Relaxed structures: NbWIr2O8

One point defect at a time was put into NbWIr2O8: O vacancy (next to 2 Ir and 1 Nb); Ir vacancy; W-on-Ir antisite. The perfect cell has 24 atoms. Its lattice was held, and the atoms relaxed.

NbWIr2O8 (Cmmm), relaxed in PBEsol (VASP):
{"group": "Cmmm", "cell": {"a": 6.537, "b": 6.651, "c": 6.124}, "sites": [["Ir", "4l", 0, 0.5, 0.2511], ["Nb", "2a", 0, 0, 0], ["O", "4g", 0.1979, 0.5, 0], ["O", "4h", 0.2027, 0.5, 0.5], ["O", "8n", 0, 0.1976, 0.2556], ["W", "2d", 0, 0, 0.5]]}

A neutral O vacancy (next to 2 Ir and 1 Nb) in NbWIr2O8 (Cmmm), 24-atom cell, relaxed in PBEsol (VASP):
{"group": "Imm2", "cell": {"a": 6.651, "b": 12.247, "c": 6.537}, "sites": [["Ir", "4d", 0, 0.128, 0.4966], ["Ir", "4d", 0, 0.3866, 0.4938], ["Nb", "2a", 0, 0, 0.9969], ["Nb", "2b", 0, 0.5, 0.0124], ["O", "2a", 0, 0, 0.3009], ["O", "2a", 0, 0, 0.6929], ["O", "2b", 0, 0.5, 0.7091], ["O", "4d", 0, 0.251, 0.7033], ["O", "4d", 0, 0.257, 0.2964], ["O", "8e", 0.1969, 0.3742, 0.0036], ["O", "8e", 0.198, 0.1269, 0.9994], ["W", "4d", 0, 0.2491, 0.9967]]}

A neutral Ir vacancy in NbWIr2O8 (Cmmm), 24-atom cell, relaxed in PBEsol (VASP):
23
Lattice="0 6.5373 0 -6.6509 0 0 3.3254 -3.2686 6.1235" pbc="T T T"
Nb 0 0 0.058
Nb -3.325 3.269 0.079
Ir 0 3.269 1.529
O -5.41 0 1.585
O -1.241 0 1.585
O -4.669 3.269 1.594
O -1.981 3.269 1.594
W 0 0 3.018
W -3.325 3.269 3.039
O 0 1.974 3.063
O 0 4.563 3.063
O -3.325 -1.436 3.234
O -3.325 1.436 3.234
Ir -3.325 0 4.54
O -1.321 0 4.453
O 1.321 0 4.453
O -2.011 3.269 4.648
Ir 0 3.269 4.62
O 2.011 3.269 4.648
O 0 -1.845 5.912
O 0 1.845 5.912
O -3.325 -1.267 6.104
O -3.325 1.267 6.104

A neutral W-on-Ir antisite in NbWIr2O8 (Cmmm), 24-atom cell, relaxed in PBEsol (VASP):
24
Lattice="0 6.5373 0 -6.6509 0 0 3.3254 -3.2686 6.1235" pbc="T T T"
O -3.325 1.274 0.079
O -3.325 5.263 0.079
Ir 0 3.269 1.527
O -5.299 0 1.64
W -3.325 0 1.55
O -1.352 0 1.64
O -4.606 3.269 1.552
O -2.045 3.269 1.552
O -3.325 -1.353 2.975
O -3.325 1.353 2.975
W 0 0 3.127
O 0 1.948 3.059
O 0 4.589 3.059
W -3.325 3.269 3.153
Ir -3.325 0 4.527
O -1.351 0 4.593
O 1.351 0 4.593
O -1.937 3.269 4.56
Ir 0 3.269 4.588
O 1.937 3.269 4.56
Nb -3.325 3.269 5.967
O -3.325 -1.29 6.096
Nb 0 0 6.057
O -3.325 1.29 6.096
